Relaxed structures: PdAg3

One point defect at a time was put into PdAg3: Ag-on-Pd antisite; Ag vacancy (site 1 of 2); Pd-on-Ag antisite (site 2 of 2). The perfect cell has 32 atoms. Its lattice was held, and the atoms relaxed.

PdAg3 (Pmmn), relaxed in r2SCAN:
{"group": "Pmmn", "origin": 2, "cell": {"a": 4.703, "b": 5.76, "c": 4.909}, "sites": [["Ag", "2b", 0.25, 0.75, 0.8344], ["Ag", "4e", 0.25, 0.5003, 0.3297], ["Pd", "2a", 0.25, 0.25, 0.8292]]}

PdAg3 (Pmmn), relaxed in PBEsol:
{"group": "Pmmn", "origin": 2, "cell": {"a": 4.654, "b": 5.68, "c": 4.864}, "sites": [["Ag", "2b", 0.25, 0.75, 0.8346], ["Ag", "4e", 0.25, 0.5003, 0.3304], ["Pd", "2a", 0.25, 0.25, 0.8301]]}

A neutral Ag-on-Pd antisite in PdAg3 (Pmmn), 32-atom cell, relaxed in r2SCAN:
{"group": "Imm2", "cell": {"a": 9.405, "b": 11.521, "c": 9.819}, "sites": [["Ag", "2b", 0, 0.5, 0.1648], ["Ag", "4c", 0.2486, 0, 0.8336], ["Ag", "4c", 0.2498, 0.5, 0.833], ["Ag", "4d", 0, 0.1247, 0.4143], ["Ag", "4d", 0, 0.1253, 0.9149], ["Ag", "4d", 0, 0.2488, 0.1671], ["Ag", "4d", 0, 0.2496, 0.6675], ["Ag", "4d", 0, 0.3741, 0.4164], ["Ag", "4d", 0, 0.3742, 0.9133], ["Ag", "8e", 0.2486, 0.1257, 0.5845], ["Ag", "8e", 0.2499, 0.3753, 0.5857], ["Pd", "2a", 0, 0, 0.1641], ["Pd", "2a", 0, 0, 0.6644], ["Pd", "2b", 0, 0.5, 0.6644], ["Pd", "8e", 0.2495, 0.2506, 0.3352]]}

A neutral Ag-on-Pd antisite in PdAg3 (Pmmn), 32-atom cell, relaxed in PBEsol:
{"group": "Imm2", "cell": {"a": 9.309, "b": 11.36, "c": 9.727}, "sites": [["Ag", "2b", 0, 0.5, 0.1653], ["Ag", "4c", 0.2487, 0, 0.8335], ["Ag", "4c", 0.2498, 0.5, 0.8328], ["Ag", "4d", 0, 0.1248, 0.4148], ["Ag", "4d", 0, 0.1253, 0.9152], ["Ag", "4d", 0, 0.2489, 0.1672], ["Ag", "4d", 0, 0.2496, 0.6676], ["Ag", "4d", 0, 0.3742, 0.4167], ["Ag", "4d", 0, 0.3742, 0.9139], ["Ag", "8e", 0.2488, 0.1255, 0.5841], ["Ag", "8e", 0.2499, 0.3753, 0.5853], ["Pd", "2a", 0, 0, 0.1646], ["Pd", "2a", 0, 0, 0.6649], ["Pd", "2b", 0, 0.5, 0.6649], ["Pd", "8e", 0.2496, 0.2505, 0.3348]]}

A neutral Ag vacancy (site 1 of 2) in PdAg3 (Pmmn), 32-atom cell, relaxed in r2SCAN:
{"group": "Imm2", "cell": {"a": 9.405, "b": 11.521, "c": 9.819}, "sites": [["Ag", "2a", 0, 0, 0.6653], ["Ag", "2b", 0, 0.5, 0.167], ["Ag", "2b", 0, 0.5, 0.6662], ["Ag", "4d", 0, 0.1217, 0.4045], ["Ag", "4d", 0, 0.1226, 0.9183], ["Ag", "4d", 0, 0.3744, 0.9137], ["Ag", "4d", 0, 0.3745, 0.4159], ["Ag", "8e", 0.2442, 0.123, 0.0886], ["Ag", "8e", 0.2487, 0.1257, 0.5847], ["Ag", "8e", 0.2497, 0.249, 0.8338], ["Pd", "4c", 0.249, 0.5, 0.8367], ["Pd", "4c", 0.2496, 0, 0.8371], ["Pd", "4d", 0, 0.2497, 0.6631], ["Pd", "4d", 0, 0.2519, 0.1635]]}

A neutral Ag vacancy (site 1 of 2) in PdAg3 (Pmmn), 32-atom cell, relaxed in PBEsol:
{"group": "Imm2", "cell": {"a": 9.309, "b": 11.36, "c": 9.727}, "sites": [["Ag", "2a", 0, 0, 0.1672], ["Ag", "2a", 0, 0, 0.6664], ["Ag", "2b", 0, 0.5, 0.6657], ["Ag", "4d", 0, 0.1254, 0.4161], ["Ag", "4d", 0, 0.1255, 0.9143], ["Ag", "4d", 0, 0.3772, 0.9186], ["Ag", "4d", 0, 0.378, 0.4063], ["Ag", "8e", 0.2449, 0.3768, 0.0877], ["Ag", "8e", 0.249, 0.3744, 0.5843], ["Ag", "8e", 0.2497, 0.2508, 0.8335], ["Pd", "4c", 0.2495, 0, 0.8358], ["Pd", "4c", 0.2496, 0.5, 0.8363], ["Pd", "4d", 0, 0.249, 0.1642], ["Pd", "4d", 0, 0.2503, 0.6639]]}

A neutral Pd-on-Ag antisite (site 2 of 2) in PdAg3 (Pmmn), 32-atom cell, relaxed in r2SCAN:
32
Lattice="-4.7025 -5.7604 -4.9095 4.7025 5.7604 -4.9095 4.7025 -5.7604 -4.9095" pbc="T T T"
Ag 4.697 -4.324 -13.112
Ag 2.351 -7.197 -11.438
Ag 2.351 -4.324 -11.433
Ag 4.718 -2.866 -10.637
Pd 2.351 -8.636 -8.972
Ag 2.351 -5.77 -8.993
Pd 2.351 -2.885 -8.982
Ag 2.351 0.005 -9.007
Ag 7.054 -0.015 -9.022
Ag 0.015 -7.205 -8.188
Ag -0.002 -4.314 -8.205
Ag 4.705 -4.314 -8.205
Ag 0.003 -1.441 -8.198
Ag 4.699 -1.441 -8.198
Ag 4.708 1.436 -8.202
Ag -2.351 -7.201 -6.527
Pd 2.351 -7.195 -6.535
Ag -2.351 -4.318 -6.525
Ag 2.351 -4.342 -6.53
Ag 2.351 -1.437 -6.53
Ag 2.351 1.46 -6.527
Pd 0.005 -5.765 -5.755
Pd 4.698 -5.765 -5.755
Ag 0.002 -2.88 -5.72
Ag 4.701 -2.88 -5.72
Pd 0.001 0.002 -5.744
Pd 4.701 0.002 -5.744
Ag 4.687 2.895 -5.728
Pd 2.351 -2.882 -4.071
Ag 2.351 -0.005 -4.095
Pd 2.351 2.881 -4.077
Ag -0.015 -1.445 -3.279

A neutral Pd-on-Ag antisite (site 2 of 2) in PdAg3 (Pmmn), 32-atom cell, relaxed in PBEsol:
32
Lattice="-4.6543 -5.6801 -4.8636 4.6543 5.6801 -4.8636 4.6543 -5.6801 -4.8636" pbc="T T T"
Ag 4.65 -4.264 -12.986
Ag 2.327 -7.097 -11.334
Ag 2.327 -4.264 -11.33
Ag 4.666 -2.829 -10.537
Pd 2.327 -8.513 -8.889
Ag 2.327 -5.688 -8.911
Pd 2.327 -2.844 -8.902
Pd 6.982 -2.838 -8.909
Ag 2.327 0.005 -8.924
Ag 6.982 -0.011 -8.935
Ag 0.012 -7.104 -8.11
Ag -0.003 -4.254 -8.124
Ag 4.657 -4.254 -8.124
Ag 0.003 -1.422 -8.118
Ag 4.652 -1.422 -8.118
Ag 4.659 1.417 -8.122
Ag -2.327 -7.099 -6.47
Pd 2.327 -7.096 -6.474
Ag -2.327 -4.258 -6.467
Ag 2.327 -4.279 -6.472
Ag 2.327 -1.417 -6.472
Ag 2.327 1.437 -6.469
Pd 0.007 -5.686 -5.698
Pd 4.647 -5.686 -5.698
Ag 0.001 -2.841 -5.666
Ag 4.654 -2.841 -5.666
Pd 0.001 0.002 -5.687
Pd 4.653 0.002 -5.687
Ag 4.643 2.851 -5.673
Ag 2.327 -0.003 -4.058
Pd 2.327 -2.841 -4.038
Ag -0.012 -1.424 -3.246
